Relaxed structures: PtPdGeSi

One point defect at a time was put into PtPdGeSi: Ge vacancy; Pd vacancy; Pt interstitial. The perfect cell has 32 atoms. Its lattice was held, and the atoms relaxed.

A neutral Ge vacancy in PtPdGeSi (Pmc21), 32-atom cell, relaxed in r2SCAN:
31
Lattice="0 6.1356 5.6646 0 -6.1356 5.6646 7.1826 0 -5.6646" pbc="T T T"
Si 5.4 1.06 -1.036
Pd 5.376 -2.675 0.03
Pt 3.562 -0.314 -0.018
Pd 5.392 3.442 0.015
Ge 3.594 -4.083 1.042
Ge 3.588 2.052 1.042
Si 1.776 -1.019 1.765
Si 5.407 5.116 1.765
Si 5.442 -1.078 1.88
Pt 3.602 -5.817 2.809
Pd 5.441 -3.44 2.822
Pt 3.581 0.318 2.809
Pd 1.742 2.696 2.822
Pd 1.826 -3.428 2.868
Pt 0 0.343 2.856
Pd 5.356 2.708 2.868
Ge 3.666 -2.054 3.871
Ge 0 -2.034 3.877
Ge 3.517 4.082 3.871
Si 1.771 -5.161 4.567
Si 5.411 0.975 4.567
Si 1.783 1.06 4.628
Pt 3.621 -0.314 5.647
Pt 0 5.833 5.614
Pd 1.806 -2.675 5.694
Pt 0 -0.331 5.685
Pd 1.79 3.442 5.68
Ge 0 -4.107 6.693
Ge 0 2.071 6.69
Si 1.74 -1.078 7.545
Pt 0 0.321 8.47

A neutral Ge vacancy in PtPdGeSi (Pmc21), 32-atom cell, relaxed in PBEsol:
31
Lattice="0 6.0888 5.6327 0 -6.0888 5.6327 7.1647 0 -5.6327" pbc="T T T"
Si 5.387 1.053 -1.029
Pd 5.364 -2.649 0.009
Pt 3.567 -0.329 0.007
Pd 5.383 3.423 -0.006
Ge 3.589 -4.036 1.034
Ge 3.575 2.053 1.034
Si 1.77 -1.012 1.755
Si 5.394 5.076 1.755
Si 5.426 -1.061 1.869
Pt 3.604 -5.756 2.817
Pd 1.823 -3.413 2.836
Pd 5.446 -3.411 2.795
Pt 3.561 0.333 2.817
Pd 1.718 2.678 2.795
Pd 5.342 2.676 2.836
Pt 0 0.346 2.854
Ge 3.654 -2.052 3.842
Ge 0 -2.036 3.848
Ge 3.51 4.037 3.842
Si 1.773 -5.126 4.553
Si 5.392 0.962 4.553
Si 1.778 1.053 4.604
Pd 1.8 -2.649 5.642
Pt 3.598 -0.329 5.64
Pd 1.782 3.422 5.627
Pt 0 5.759 5.593
Pt 0 -0.339 5.666
Ge 0 -4.073 6.639
Ge 0 2.07 6.653
Si 1.738 -1.061 7.501
Pt 0 0.332 8.439

A neutral Pd vacancy in PtPdGeSi (Pmc21), 32-atom cell, relaxed in r2SCAN:
31
Lattice="0 6.1356 5.6646 0 -6.1356 5.6646 7.1826 0 -5.6646" pbc="T T T"
Ge 7.13 -2.047 -1.806
Si 5.386 1.017 -1.041
Pd 5.406 -2.713 0.024
Pt 3.582 -0.357 -0.012
Pd 5.368 3.423 0.025
Ge 3.631 -4.098 1.047
Ge 7.143 2.038 1.047
Ge 3.527 2.063 1.082
Si 1.796 -1.046 1.765
Si 5.361 -1.006 1.781
Si 5.413 5.129 1.781
Pd 1.796 -3.411 2.845
Pt 0.107 0.341 2.846
Pt 3.484 0.341 2.846
Pt 3.648 -5.752 2.851
Pd 5.514 -3.417 2.867
Pt 7.125 0.384 2.851
Pd 5.26 2.718 2.867
Ge 0.232 4.062 3.773
Ge 3.36 4.062 3.773
Ge 3.644 -2.047 3.859
Si 1.796 -5.108 4.591
Si 5.388 1.017 4.624
Si 1.796 1.07 4.583
Pd 1.796 -2.7 5.687
Pt 0.001 -0.341 5.675
Pt 3.591 -0.341 5.675
Pd 1.796 3.38 5.672
Pt 0.009 5.779 5.652
Ge 0.064 -4.072 6.747
Si 1.796 -1.054 7.491

A neutral Pd vacancy in PtPdGeSi (Pmc21), 32-atom cell, relaxed in PBEsol:
31
Lattice="0 6.0888 5.6327 0 -6.0888 5.6327 7.1647 0 -5.6327" pbc="T T T"
Ge 7.118 -2.044 -1.802
Si 5.372 1.006 -1.024
Pd 5.391 -2.682 0.002
Pt 3.577 -0.368 0.005
Pd 5.356 3.407 0.002
Ge 3.619 -4.052 1.035
Ge 7.128 2.037 1.035
Ge 3.515 2.06 1.074
Si 1.791 -1.024 1.769
Si 5.361 -1.002 1.772
Si 5.386 5.087 1.772
Pd 1.791 -3.398 2.817
Pd 5.483 -3.402 2.831
Pt 0.079 0.35 2.848
Pt 3.503 0.35 2.848
Pd 5.264 2.687 2.831
Pt 3.631 -5.7 2.851
Pt 7.116 0.389 2.851
Ge 0.226 4.003 3.746
Ge 3.356 4.003 3.746
Ge 3.629 -2.044 3.831
Si 1.791 1.08 4.541
Si 1.791 -5.078 4.574
Si 5.375 1.006 4.608
Pd 1.791 -2.67 5.632
Pd 1.791 3.375 5.64
Pt 0.006 5.721 5.638
Pt 0.014 -0.349 5.659
Pt 3.569 -0.349 5.659
Ge 0.067 -4.029 6.706
Si 1.791 -1.036 7.444

A neutral Pt interstitial in PtPdGeSi (Pmc21), 32-atom cell, relaxed in r2SCAN:
33
Lattice="0 6.1356 5.6646 0 -6.1356 5.6646 7.1826 0 -5.6646" pbc="T T T"
Si 5.286 1.006 -0.989
Pd 5.305 -2.725 -0.102
Pt 3.485 -0.373 -0.009
Pd 5.345 3.401 0.056
Ge 3.652 -4.113 1.048
Ge 3.53 2.023 1.048
Si 5.254 -0.767 1.574
Si 1.818 -1.042 1.815
Si 5.365 5.094 1.815
Pt 0 0.283 2.73
Pd 1.828 -3.402 2.807
Pd 5.355 2.734 2.807
Pt 3.57 -5.786 2.873
Pd 5.323 -3.604 2.942
Pt 3.613 0.349 2.873
Pd 1.859 2.532 2.942
Ge 0 -2.047 3.814
Ge 3.654 -2.035 3.816
Ge 3.529 4.1 3.816
Ge 0 3.872 4.146
Si 1.762 -5.086 4.601
Si 5.42 1.05 4.601
Si 1.896 1.006 4.676
Pt 0 -0.181 5.435
Pd 1.878 -2.725 5.563
Pt 3.697 -0.373 5.656
Pd 1.837 3.401 5.721
Pt 0 5.73 5.693
Ge 0 -4.192 6.59
Ge 0 2.003 6.741
Si 1.929 -0.767 7.239
Pt 0 -1.957 7.473
Pt 0 0.53 8.686

A neutral Pt interstitial in PtPdGeSi (Pmc21), 32-atom cell, relaxed in PBEsol:
33
Lattice="0 6.0888 5.6327 0 -6.0888 5.6327 7.1647 0 -5.6327" pbc="T T T"
Si 5.278 1.001 -0.973
Pd 5.297 -2.673 -0.118
Pt 3.477 -0.375 0.006
Pd 5.322 3.383 0.05
Ge 3.658 -4.064 1.036
Ge 3.507 2.025 1.036
Si 5.241 -0.746 1.593
Si 1.81 -1.032 1.813
Si 5.355 5.057 1.813
Pt 0 0.297 2.727
Pd 1.831 -3.399 2.779
Pd 5.334 2.69 2.779
Pt 3.579 -5.728 2.874
Pd 5.323 -3.579 2.908
Pt 3.586 0.361 2.874
Pd 1.841 2.51 2.908
Ge 0 -2.059 3.78
Ge 3.651 -2.031 3.784
Ge 3.514 4.058 3.784
Ge 0 3.814 4.122
Si 1.765 -5.049 4.581
Si 5.4 1.04 4.581
Si 1.887 1.001 4.66
Pt 0 -0.201 5.404
Pd 1.868 -2.673 5.515
Pt 3.687 -0.375 5.638
Pd 1.843 3.383 5.683
Pt 0 5.665 5.674
Ge 0 -4.164 6.522
Ge 0 1.996 6.695
Si 1.924 -0.746 7.226
Pt 0 -1.948 7.421
Pt 0 0.514 8.639
